Relaxed structures: VNbO4

In VNbO4, the spins of the V atoms were started parallel, alternating in sign from one plane of V to the next, or absent. The atoms, the lattice and the sizes of the moments relaxed in each state.

VNbO4 (I41md), spins ferromagnetic, relaxed in PBEsol (GPAW):
{"group": "I4_1md", "cell": {"a": 6.63, "c": 5.899}, "sites": [["Nb", "4a", 0, 0, 0.2637], ["O", "8b", 0, 0.2952, 0.7465], ["O", "8b", 0, 0.3005, 0.2468], ["V", "4a", 0, 0, 0.7498]]}

VNbO4 (I41md), spins alternating (001) planes, relaxed in PBEsol (GPAW):
{"group": "I4_1md", "cell": {"a": 6.625, "c": 5.912}, "sites": [["Nb", "4a", 0, 0, 0.2647], ["O", "8b", 0, 0.2951, 0.7447], ["O", "8b", 0, 0.3011, 0.2458], ["V", "4a", 0, 0, 0.7544]]}

VNbO4 (I41md), no spin, relaxed in PBEsol (GPAW):
{"group": "I4_1md", "cell": {"a": 6.643, "c": 5.765}, "sites": [["Nb", "4a", 0, 0, 0.2569], ["O", "8b", 0, 0.2917, 0.7592], ["O", "8b", 0, 0.2986, 0.2436], ["V", "4a", 0, 0, 0.7376]]}
